Relaxed structures: NbMo4Si

A uniaxial stress strained NbMo4Si along [001]. Positive strain is tensile. Indices refer to the conventional cell of the ordered crystal (Amm2). The atoms and the rest of the lattice relaxed, so that the only stress is the imposed one.

NbMo4Si (Amm2), relaxed in BEEF-vdW (VASP):
{"group": "Amm2", "cell": {"a": 3.251, "b": 4.354, "c": 13.251}, "sites": [["Mo", "2a", 0, 0, 0.0036], ["Mo", "2a", 0, 0, 0.3338], ["Mo", "2a", 0, 0, 0.6624], ["Mo", "2b", 0.5, 0, 0.1639], ["Nb", "2b", 0.5, 0, 0.8382], ["Si", "2b", 0.5, 0, 0.4981]]}

NbMo4Si (Amm2), relaxed in r2SCAN+SOC (our DFT code):
{"group": "Amm2", "cell": {"a": 3.239, "b": 4.333, "c": 13.175}, "sites": [["Mo", "2a", 0, 0, 0.0038], ["Mo", "2a", 0, 0, 0.3336], ["Mo", "2a", 0, 0, 0.6625], ["Mo", "2b", 0.5, 0, 0.1634], ["Nb", "2b", 0.5, 0, 0.8385], ["Si", "2b", 0.5, 0, 0.4982]]}

NbMo4Si (Amm2), -1% uniaxial strain along [001], relaxed in r2SCAN (our DFT code):
{"group": "Amm2", "cell": {"a": 3.25, "b": 4.348, "c": 13.046}, "sites": [["Mo", "2a", 0, 0, 0.0037], ["Mo", "2a", 0, 0, 0.3337], ["Mo", "2a", 0, 0, 0.6625], ["Mo", "2b", 0.5, 0, 0.1632], ["Nb", "2b", 0.5, 0, 0.8385], ["Si", "2b", 0.5, 0, 0.4985]]}

NbMo4Si (Amm2), -1% uniaxial strain along [001], relaxed in PBEsol (our DFT code):
{"group": "Amm2", "cell": {"a": 3.219, "b": 4.323, "c": 13.001}, "sites": [["Mo", "2a", 0, 0, 0.0035], ["Mo", "2a", 0, 0, 0.3335], ["Mo", "2a", 0, 0, 0.6629], ["Mo", "2b", 0.5, 0, 0.1634], ["Nb", "2b", 0.5, 0, 0.8382], ["Si", "2b", 0.5, 0, 0.4986]]}

NbMo4Si (Amm2), -1% uniaxial strain along [001], relaxed in BEEF-vdW (VASP):
{"group": "Amm2", "cell": {"a": 3.263, "b": 4.369, "c": 13.117}, "sites": [["Mo", "2a", 0, 0, 0.0035], ["Mo", "2a", 0, 0, 0.3339], ["Mo", "2a", 0, 0, 0.6624], ["Mo", "2b", 0.5, 0, 0.1637], ["Nb", "2b", 0.5, 0, 0.8382], ["Si", "2b", 0.5, 0, 0.4984]]}

NbMo4Si (Amm2), -1% uniaxial strain along [001], relaxed in r2SCAN+SOC (our DFT code):
{"group": "Amm2", "cell": {"a": 3.251, "b": 4.347, "c": 13.045}, "sites": [["Mo", "2a", 0, 0, 0.0037], ["Mo", "2a", 0, 0, 0.3337], ["Mo", "2a", 0, 0, 0.6624], ["Mo", "2b", 0.5, 0, 0.1632], ["Nb", "2b", 0.5, 0, 0.8385], ["Si", "2b", 0.5, 0, 0.4985]]}

NbMo4Si (Amm2), +1% uniaxial strain along [001], relaxed in r2SCAN (our DFT code):
{"group": "Amm2", "cell": {"a": 3.226, "b": 4.319, "c": 13.309}, "sites": [["Mo", "2a", 0, 0, 0.0039], ["Mo", "2a", 0, 0, 0.3334], ["Mo", "2a", 0, 0, 0.6625], ["Mo", "2b", 0.5, 0, 0.1635], ["Nb", "2b", 0.5, 0, 0.8386], ["Si", "2b", 0.5, 0, 0.498]]}

NbMo4Si (Amm2), +1% uniaxial strain along [001], relaxed in PBEsol (our DFT code):
{"group": "Amm2", "cell": {"a": 3.196, "b": 4.293, "c": 13.263}, "sites": [["Mo", "2a", 0, 0, 0.0036], ["Mo", "2a", 0, 0, 0.3332], ["Mo", "2a", 0, 0, 0.663], ["Mo", "2b", 0.5, 0, 0.1638], ["Nb", "2b", 0.5, 0, 0.8382], ["Si", "2b", 0.5, 0, 0.4981]]}

NbMo4Si (Amm2), +1% uniaxial strain along [001], relaxed in BEEF-vdW (VASP):
{"group": "Amm2", "cell": {"a": 3.239, "b": 4.341, "c": 13.382}, "sites": [["Mo", "2a", 0, 0, 0.0037], ["Mo", "2a", 0, 0, 0.3336], ["Mo", "2a", 0, 0, 0.6625], ["Mo", "2b", 0.5, 0, 0.1641], ["Nb", "2b", 0.5, 0, 0.8383], ["Si", "2b", 0.5, 0, 0.4979]]}

NbMo4Si (Amm2), +1% uniaxial strain along [001], relaxed in r2SCAN+SOC (our DFT code):
{"group": "Amm2", "cell": {"a": 3.227, "b": 4.319, "c": 13.309}, "sites": [["Mo", "2a", 0, 0, 0.0039], ["Mo", "2a", 0, 0, 0.3335], ["Mo", "2a", 0, 0, 0.6625], ["Mo", "2b", 0.5, 0, 0.1636], ["Nb", "2b", 0.5, 0, 0.8386], ["Si", "2b", 0.5, 0, 0.498]]}

NbMo4Si (Amm2), +2% uniaxial strain along [001], relaxed in r2SCAN (our DFT code):
{"group": "Amm2", "cell": {"a": 3.215, "b": 4.306, "c": 13.441}, "sites": [["Mo", "2a", 0, 0, 0.004], ["Mo", "2a", 0, 0, 0.3333], ["Mo", "2a", 0, 0, 0.6626], ["Mo", "2b", 0.5, 0, 0.1637], ["Nb", "2b", 0.5, 0, 0.8387], ["Si", "2b", 0.5, 0, 0.4978]]}

NbMo4Si (Amm2), +2% uniaxial strain along [001], relaxed in PBEsol (our DFT code):
{"group": "Amm2", "cell": {"a": 3.185, "b": 4.279, "c": 13.395}, "sites": [["Mo", "2a", 0, 0, 0.0037], ["Mo", "2a", 0, 0, 0.3331], ["Mo", "2a", 0, 0, 0.6631], ["Mo", "2b", 0.5, 0, 0.1641], ["Nb", "2b", 0.5, 0, 0.8382], ["Si", "2b", 0.5, 0, 0.4979]]}

NbMo4Si (Amm2), +2% uniaxial strain along [001], relaxed in BEEF-vdW (VASP):
{"group": "Amm2", "cell": {"a": 3.227, "b": 4.328, "c": 13.514}, "sites": [["Mo", "2a", 0, 0, 0.0037], ["Mo", "2a", 0, 0, 0.3335], ["Mo", "2a", 0, 0, 0.6626], ["Mo", "2b", 0.5, 0, 0.1643], ["Nb", "2b", 0.5, 0, 0.8383], ["Si", "2b", 0.5, 0, 0.4976]]}

NbMo4Si (Amm2), +2% uniaxial strain along [001], relaxed in r2SCAN+SOC (our DFT code):
{"group": "Amm2", "cell": {"a": 3.215, "b": 4.307, "c": 13.441}, "sites": [["Mo", "2a", 0, 0, 0.004], ["Mo", "2a", 0, 0, 0.3333], ["Mo", "2a", 0, 0, 0.6626], ["Mo", "2b", 0.5, 0, 0.1637], ["Nb", "2b", 0.5, 0, 0.8387], ["Si", "2b", 0.5, 0, 0.4978]]}

NbMo4Si (Amm2), +2% uniaxial strain along [001], relaxed in HSE06 (our DFT code):
{"group": "Amm2", "cell": {"a": 3.212, "b": 4.29, "c": 13.345}, "sites": [["Mo", "2a", 0, 0, 0.0044], ["Mo", "2a", 0, 0, 0.3333], ["Mo", "2a", 0, 0, 0.6623], ["Mo", "2b", 0.5, 0, 0.1633], ["Nb", "2b", 0.5, 0, 0.839], ["Si", "2b", 0.5, 0, 0.4975]]}

NbMo4Si (Amm2), +2% uniaxial strain along [001], relaxed in HISS (our DFT code):
{"group": "Amm2", "cell": {"a": 3.212, "b": 4.286, "c": 13.294}, "sites": [["Mo", "2a", 0, 0, 0.0049], ["Mo", "2a", 0, 0, 0.3337], ["Mo", "2a", 0, 0, 0.6617], ["Mo", "2b", 0.5, 0, 0.1631], ["Nb", "2b", 0.5, 0, 0.8392], ["Si", "2b", 0.5, 0, 0.4973]]}

NbMo4Si (Amm2), +2% uniaxial strain along [001], other dimensions held, relaxed in r2SCAN (our DFT code):
{"group": "Amm2", "cell": {"a": 3.238, "b": 4.333, "c": 13.441}, "sites": [["Mo", "2a", 0, 0, 0.0041], ["Mo", "2a", 0, 0, 0.3332], ["Mo", "2a", 0, 0, 0.6625], ["Mo", "2b", 0.5, 0, 0.1637], ["Nb", "2b", 0.5, 0, 0.8387], ["Si", "2b", 0.5, 0, 0.4977]]}

NbMo4Si (Amm2), +2% uniaxial strain along [001], other dimensions held, relaxed in PBEsol (our DFT code):
{"group": "Amm2", "cell": {"a": 3.207, "b": 4.307, "c": 13.395}, "sites": [["Mo", "2a", 0, 0, 0.0038], ["Mo", "2a", 0, 0, 0.333], ["Mo", "2a", 0, 0, 0.663], ["Mo", "2b", 0.5, 0, 0.1641], ["Nb", "2b", 0.5, 0, 0.8383], ["Si", "2b", 0.5, 0, 0.4978]]}

NbMo4Si (Amm2), +2% uniaxial strain along [001], other dimensions held, relaxed in BEEF-vdW (VASP):
{"group": "Amm2", "cell": {"a": 3.251, "b": 4.355, "c": 13.514}, "sites": [["Mo", "2a", 0, 0, 0.0039], ["Mo", "2a", 0, 0, 0.3334], ["Mo", "2a", 0, 0, 0.6625], ["Mo", "2b", 0.5, 0, 0.1643], ["Nb", "2b", 0.5, 0, 0.8383], ["Si", "2b", 0.5, 0, 0.4976]]}

NbMo4Si (Amm2), +2% uniaxial strain along [001], other dimensions held, relaxed in r2SCAN+SOC (our DFT code):
{"group": "Amm2", "cell": {"a": 3.239, "b": 4.333, "c": 13.441}, "sites": [["Mo", "2a", 0, 0, 0.0042], ["Mo", "2a", 0, 0, 0.3332], ["Mo", "2a", 0, 0, 0.6624], ["Mo", "2b", 0.5, 0, 0.1638], ["Nb", "2b", 0.5, 0, 0.8387], ["Si", "2b", 0.5, 0, 0.4977]]}
